Computed properties of SrAu2CdGa2 (P-3m1)

SrAu2CdGa2 was derived from SrAu2InGa2 (P-3m1) by replacing In by Cd.

We optimised the atoms and lattice with plane-wave r2SCAN in our DFT code, keeping the symmetry. For comparison we relaxed it with the hybrid HSE06 (our DFT code).

Computing times, on virtual CPUs of a shared AMD EPYC server
Method | k-points | One run
r2SCAN (our DFT code) | 9×9×5 | 66 s on 1 CPU
r2SCAN+D3(BJ)-ATM (our DFT code) | 9×9×5 | 39 s on 1 CPU
MS0 (VASP) | 9×9×5 | not given
HSE06 (our DFT code) | 7×7×4 | 66 s on 4 CPUs
One run is the wall time to compute the 6-atom cell from scratch, at fixed geometry with those k-points, plus any analysis of its bands, orbitals and charges, which differs between methods.

The plasma energy is the unscreened one, from the bands' slopes on the Fermi surface, which was sampled on a fine grid of its own, and not on the k-mesh. It is not the plasmon's energy, which is shifted by transitions between bands. Among metals that have been measured, Drude fits to optical data mostly come within 10% of such values for simple and noble metals. They are up to about 40% lower for transition metals and their compounds, and lower still for strongly correlated ones. The mean over directions is a root mean square, and can be far from the value in any one direction: here the values in the basal plane and along c differ by a factor of up to 3.2. Spin-orbit coupling can matter with Au: in tests on metals with 5d elements, it lowered the plasma energy by 5% typically and 17% at most. The resistivity is only the part that phonons cause in a perfect, ordered crystal, by the Boltzmann equation with harmonic phonons and no thermal expansion. In tests, half of 74 compounds measured 1.1 to 2 times r2SCAN's value, or 1.2 to 2.1 times PBEsol's, in part from their defects. A quarter measured more, carbides often several times as much, and a few about a third less than was computed. Spin-orbit coupling is left out, and can matter with Au: in tests with Ta, W, Re, Ir and Pt, leaving it out put the resistivity 4 to 36% low. The mean over directions is the inverse of the mean conductivity, and is near a polycrystal's value. HSE06 tends to make a metal's bands too wide and its moments too large, so a GGA is often nearer to measurement.

Property | Method and value
Formation energy (eV/atom) | r2SCAN gives −0.510, HSE06 gives −0.480
Volume per atom (Å³) | r2SCAN gives 21.74, HSE06 gives 22.04
Resistivity from phonons at 300 K (mean over directions), in μΩ cm | r2SCAN gives 16.8
Drude plasma energy (mean over directions), in eV | r2SCAN gives 5.82

It has no band gap in r2SCAN. It has none in HSE06 either.

At 0 K, r2SCAN finds no imaginary vibration in a supercell of 192 atoms.

The crystal is trigonal (P-3m1). Its primitive cell in POSCAR format:
SrAu2CdGa2
1.0
4.4866 0 0
-2.2433 3.8855 0
0 0 7.4831
Ga Sr Cd Au
2 1 1 2
Direct
0.3333 0.6667 0.7083
0.6667 0.3333 0.2917
0 0 0
0 0 0.5
0.3333 0.6667 0.3058
0.6667 0.3333 0.6942